Relaxed structures: SnSi5C3Ge3

In SnSi5C3Ge3, every Sn atom was replaced by Zr or Pb. Each began in the structure of SnSi5C3Ge3, and the atoms and the lattice relaxed within its symmetry.

SnSi5C3Ge3 (P3m1), unstable to distortion according to a learned potential, relaxed in PBEsol (VASP):
{"group": "P3m1", "cell": {"a": 3.056, "c": 22.57}, "sites": [["C", "1a", 0, 0, 0.6013], ["C", "1b", "1/3", "2/3", 0.8246], ["C", "1c", "2/3", "1/3", 0.7131], ["Ge", "1a", 0, 0, 0.21], ["Ge", "1b", "1/3", "2/3", 0.4634], ["Ge", "1c", "2/3", "1/3", 0.007], ["Si", "1a", 0, 0, 0.6851], ["Si", "1b", "1/3", "2/3", 0.5733], ["Si", "1b", "1/3", "2/3", 0.9088], ["Si", "1c", "2/3", "1/3", 0.1241], ["Si", "1c", "2/3", "1/3", 0.7968], ["Sn", "1a", 0, 0, 0.3386]]}

ZrSi5C3Ge3 (P3m1), unstable to distortion according to a learned potential, relaxed in PBEsol (VASP):
{"group": "P3m1", "cell": {"a": 3.055, "c": 21.707}, "sites": [["C", "1a", 0, 0, 0.5919], ["C", "1b", "1/3", "2/3", 0.824], ["C", "1c", "2/3", "1/3", 0.7081], ["Ge", "1a", 0, 0, 0.2245], ["Ge", "1b", "1/3", "2/3", 0.4518], ["Ge", "1c", "2/3", "1/3", 0.0131], ["Si", "1a", 0, 0, 0.6792], ["Si", "1b", "1/3", "2/3", 0.5629], ["Si", "1b", "1/3", "2/3", 0.9117], ["Si", "1c", "2/3", "1/3", 0.1341], ["Si", "1c", "2/3", "1/3", 0.7953], ["Zr", "1a", 0, 0, 0.3495]]}

PbSi5C3Ge3 (P3m1), unstable to distortion according to a learned potential, relaxed in PBEsol (VASP):
{"group": "P3m1", "cell": {"a": 3.071, "c": 22.75}, "sites": [["C", "1a", 0, 0, 0.6029], ["C", "1b", "1/3", "2/3", 0.8241], ["C", "1c", "2/3", "1/3", 0.7137], ["Ge", "1a", 0, 0, 0.2066], ["Ge", "1b", "1/3", "2/3", 0.4663], ["Ge", "1c", "2/3", "1/3", 0.0055], ["Pb", "1a", 0, 0, 0.339], ["Si", "1a", 0, 0, 0.6861], ["Si", "1b", "1/3", "2/3", 0.5753], ["Si", "1b", "1/3", "2/3", 0.9078], ["Si", "1c", "2/3", "1/3", 0.1219], ["Si", "1c", "2/3", "1/3", 0.7968]]}
